SrCaPb2TeSe2S (Pm)

SrCaPb2TeSe2S was derived from SrCaSn2Te4 (P2/m) by replacing 75% of the Te by S in an ordered pattern, then replacing Sn by Pb, then replacing 66.7% of the S by Se in an ordered pattern.

We optimised the atoms and lattice with plane-wave HSE06 in our DFT code, keeping the symmetry. We then ran G0W0@r2SCAN (VASP) on the result. For comparison we relaxed it with r2SCAN (our DFT code).

Computing times, on virtual CPUs of a shared Intel Xeon server
Method | k-points | One run
HSE06 (our DFT code) | 2×4×2 | 2.9 min on 1 CPU
r2SCAN (our DFT code) | 4×7×4 | 3.4 min on 2 CPUs
r2SCAN-L (VASP) | 4×7×4 | not given
HSEsol (VASP) | 2×4×2 | not given
G0W0@r2SCAN (VASP) | 2×3×2 | not given
evGW0@r2SCAN (VASP) | 2×3×2 | not given
One run is the wall time to compute the 8-atom cell from scratch, at fixed geometry with those k-points, plus any analysis of its bands, orbitals and charges, which differs between methods. Semilocal runs correct the energies, forces and stresses of HSE06 (our DFT code) for a coarse k-mesh, and a single run's time leaves them out.

The G0W0@r2SCAN gap is rough, as its basis and k-mesh aren't fully converged. Spin-orbit coupling is left out of the properties listed below, though the crystal holds Pb and Te. The formation energy's elemental references include the S8 molecule. The HSE06 k-mesh is coarse, which can put its gap about 0.05 eV off.

data_SrCaPb2TeSe2S
_symmetry_space_group_name_H-M 'Pm'
_symmetry_Int_Tables_number 6
_cell_length_a 7.581
_cell_length_b 4.371
_cell_length_c 7.637
_cell_angle_alpha 90
_cell_angle_beta 109.33
_cell_angle_gamma 90
loop_
_atom_site_label
_atom_site_fract_x
_atom_site_fract_y
_atom_site_fract_z
Ca1 0.4906 0.5 0.0117
Sr1 0.0209 0 0.0231
Pb1 0.0056 0.5 0.5037
Pb2 0.4865 0 0.4809
Se1 0.2564 0 0.7573
Se2 0.7398 0 0.2423
S1 0.2572 0.5 0.2346
Te1 0.743 0.5 0.7463

At 0 K, HSE06 finds no imaginary vibration at the zone centre. Its HSE06 energy of mixing from SrCaPb2TeS3 and SrCaPb2TeSe3 in the Pm structure is −12 meV/atom.

Band gap (eV): HSE06 gives 2.13, G0W0@r2SCAN gives 2.35, r2SCAN gives 1.92
Formation energy (eV/atom): HSE06 gives −1.329, r2SCAN gives −1.425
Volume per atom (Å³): HSE06 gives 29.85, r2SCAN gives 29.91
Harmonic-mean electron mass (m_e): r2SCAN gives 0.254

In HSE06 the gap is direct. The self-consistent evGW0@r2SCAN in the program VASP gives a band gap of 2.36 eV.